Relaxed structures: TaNbCN

In TaNbCN, every Nb atom was replaced by V, Mo, Hf or W. Each began in the structure of TaNbCN, and the atoms and the lattice relaxed within its symmetry.

TaNbCN (R3m), relaxed in LAK (VASP):
{"group": "R3m", "cell": {"a": 3.176, "c": 15.739}, "sites": [["C", "3a", 0, 0, 0.9967], ["N", "3a", 0, 0, 0.505], ["Nb", "3a", 0, 0, 0.7418], ["Ta", "3a", 0, 0, 0.2564]]}

TaNbCN (R3m), relaxed in PBE (CP2K):
{"group": "R3m", "cell": {"a": 3.142, "c": 15.494}, "sites": [["C", "3a", 0, 0, 0.0022], ["N", "3a", 0, 0, 0.4963], ["Nb", "3a", 0, 0, 0.2573], ["Ta", "3a", 0, 0, 0.7443]]}

TaVCN (R3m), relaxed in PBEsol (VASP):
{"group": "R3m", "cell": {"a": 3.037, "c": 14.766}, "sites": [["C", "3a", 0, 0, 0.0057], ["N", "3a", 0, 0, 0.4989], ["Ta", "3a", 0, 0, 0.2539], ["V", "3a", 0, 0, 0.7415]]}

TaVCN (R3m), relaxed in LAK (VASP):
{"group": "R3m", "cell": {"a": 3.079, "c": 14.996}, "sites": [["C", "3a", 0, 0, 0.0043], ["N", "3a", 0, 0, 0.5003], ["Ta", "3a", 0, 0, 0.2548], ["V", "3a", 0, 0, 0.7406]]}

TaVCN (R3m), relaxed in PBE (CP2K):
{"group": "R3m", "cell": {"a": 3.056, "c": 14.865}, "sites": [["C", "3a", 0, 0, 0.0046], ["N", "3a", 0, 0, 0.5006], ["Ta", "3a", 0, 0, 0.254], ["V", "3a", 0, 0, 0.7409]]}

TaMoCN (R3m), relaxed in PBEsol (VASP):
{"group": "R3m", "cell": {"a": 3.105, "c": 15.293}, "sites": [["C", "3a", 0, 0, 0.9985], ["Mo", "3a", 0, 0, 0.2631], ["N", "3a", 0, 0, 0.4931], ["Ta", "3a", 0, 0, 0.7453]]}

TaMoCN (R3m), relaxed in LAK (VASP):
{"group": "R3m", "cell": {"a": 3.142, "c": 15.639}, "sites": [["C", "3a", 0, 0, 0.0004], ["Mo", "3a", 0, 0, 0.7354], ["N", "3a", 0, 0, 0.5091], ["Ta", "3a", 0, 0, 0.2551]]}

TaMoCN (R3m), relaxed in PBE (CP2K):
{"group": "R3m", "cell": {"a": 3.119, "c": 15.457}, "sites": [["C", "3a", 0, 0, 0.0004], ["Mo", "3a", 0, 0, 0.7362], ["N", "3a", 0, 0, 0.5089], ["Ta", "3a", 0, 0, 0.2545]]}

TaHfCN (R3m), relaxed in LAK (VASP):
{"group": "R3m", "cell": {"a": 3.198, "c": 15.782}, "sites": [["C", "3a", 0, 0, 0.9978], ["Hf", "3a", 0, 0, 0.7465], ["N", "3a", 0, 0, 0.5013], ["Ta", "3a", 0, 0, 0.2544]]}

TaHfCN (R3m), relaxed in PBE (CP2K):
{"group": "R3m", "cell": {"a": 3.176, "c": 15.625}, "sites": [["C", "3a", 0, 0, 0.0023], ["Hf", "3a", 0, 0, 0.253], ["N", "3a", 0, 0, 0.4982], ["Ta", "3a", 0, 0, 0.7465]]}

TaWCN (R3m), relaxed in LAK (VASP):
{"group": "R3m", "cell": {"a": 3.151, "c": 15.442}, "sites": [["C", "3a", 0, 0, 0.0021], ["N", "3a", 0, 0, 0.5055], ["Ta", "3a", 0, 0, 0.2568], ["W", "3a", 0, 0, 0.7356]]}

TaWCN (R3m), relaxed in PBE (CP2K):
{"group": "R3m", "cell": {"a": 3.127, "c": 15.289}, "sites": [["C", "3a", 0, 0, 0.002], ["N", "3a", 0, 0, 0.505], ["Ta", "3a", 0, 0, 0.2562], ["W", "3a", 0, 0, 0.7368]]}

TaHfCN (R3m), held on the lattice of TaNbCN, relaxed in PBEsol (VASP):
{"group": "R3m", "cell": {"a": 3.125, "c": 15.372}, "sites": [["C", "3a", 0, 0, 0.0022], ["Hf", "3a", 0, 0, 0.252], ["N", "3a", 0, 0, 0.4984], ["Ta", "3a", 0, 0, 0.7474]]}

TaHfCN (R3m), held on the lattice of TaNbCN, relaxed in LAK (VASP):
{"group": "R3m", "cell": {"a": 3.176, "c": 15.744}, "sites": [["C", "3a", 0, 0, 0.9979], ["Hf", "3a", 0, 0, 0.7466], ["N", "3a", 0, 0, 0.5012], ["Ta", "3a", 0, 0, 0.2543]]}

TaHfCN (R3m), held on the lattice of TaNbCN, relaxed in PBE (CP2K):
{"group": "R3m", "cell": {"a": 3.142, "c": 15.495}, "sites": [["C", "3a", 0, 0, 0.0022], ["Hf", "3a", 0, 0, 0.2527], ["N", "3a", 0, 0, 0.4982], ["Ta", "3a", 0, 0, 0.7468]]}
